Computed properties of WTiC2 (Pmm2)

This crystal was built from WVC2 (Pmm2; itself made from WN by substitution) by replacing V by Ti.

How was it computed?
VASP relaxed the cell in PBEsol, with PBE PAW potentials (C, Ti_sv, W_sv), a 520 eV cutoff, Gaussian smearing of 0.1 eV. That geometry also served for r2SCAN (VASP). A copy was also relaxed with the machine-learned potential PET-MAD-S 1.6.

Computing times, on virtual CPUs of a shared server
Method | k-points | One run
PBEsol (VASP) | 12×13×7 | 86 s on 1 CPU
r2SCAN (VASP) | 12×13×7 | 3.2 min on 1 CPU
PET-MAD-S 1.6 | n/a | under 1 s on 1 CPU
One run is the wall time to compute the 4-atom cell from scratch, at fixed geometry with those k-points, plus any analysis of its bands, orbitals and charges, which differs between methods.

The density of states is a broadened average over interpolated bands, and can be 20% or more from the value at the Fermi level itself. The formation energy's elemental references include diamond-cubic C. The Fermi velocity is from interpolated bands, which at times puts it 10 to 20% too low.

What does the calculation predict?
Property | PBEsol | PET-MAD-S 1.6 | r2SCAN
Formation energy (eV/atom) | −0.145 | −0.357 | n/a
Volume per atom (Å³) | 10.43 | 10.54 | n/a
Bulk modulus (GPa) | n/a | 272 | n/a
Density of states at E_F (states/eV per atom) | 0.84 | n/a | 0.74
Mean Fermi velocity (10⁵ m/s) | 2.7 | n/a | 2.8

It has no band gap in PBEsol, and the states at the Fermi level are mainly Ti d and W d.

What is known of its stability?
At 0 K, PET-MAD-S 1.6 finds no imaginary vibration in a supercell of 32 atoms.

Where are the atoms?
data_WTiC2
_symmetry_space_group_name_H-M 'Pmm2'
_symmetry_Int_Tables_number 25
_cell_length_a 2.781
_cell_length_b 2.929
_cell_length_c 5.124
_cell_angle_alpha 90
_cell_angle_beta 90
_cell_angle_gamma 90
loop_
_atom_site_label
_atom_site_fract_x
_atom_site_fract_y
_atom_site_fract_z
C1 0 0.5 0.1572
C2 0 0 0.6763
Ti1 0.5 0.5 0.5062
W1 0.5 0 0.9937